Relaxed structures: PdNi7

In PdNi7, one Pd atom in 4 was replaced by Cd or Au. All runs used one cell of 32 atoms, in which the atoms and the lattice relaxed.

PdNi7 (Fm-3m), spin-polarized, relaxed in PBEsol:
{"group": "Fm-3m", "cell": {"a": 7.057}, "sites": [["Ni", "4a", 0, 0, 0], ["Ni", "24d", 0, 0.25, 0.25], ["Pd", "4b", 0, 0, 0.5]]}

Cd substituting for Pd in PdNi7 (Fm-3m), 1 in 4, spin-polarized, relaxed in PBEsol:
{"group": "Pm-3m", "cell": {"a": 7.078}, "sites": [["Cd", "1b", 0.5, 0.5, 0.5], ["Ni", "1a", 0, 0, 0], ["Ni", "3c", 0, 0.5, 0.5], ["Ni", "12i", 0, 0.2496, 0.2496], ["Ni", "12j", 0.2471, 0.2471, 0.5], ["Pd", "3d", 0, 0, 0.5]]}

Au substituting for Pd in PdNi7 (Fm-3m), 1 in 4, spin-polarized, relaxed in PBEsol:
{"group": "Pm-3m", "cell": {"a": 7.073}, "sites": [["Au", "1b", 0.5, 0.5, 0.5], ["Ni", "1a", 0, 0, 0], ["Ni", "3c", 0, 0.5, 0.5], ["Ni", "12i", 0, 0.2495, 0.2495], ["Ni", "12j", 0.2478, 0.2478, 0.5], ["Pd", "3d", 0, 0, 0.5]]}
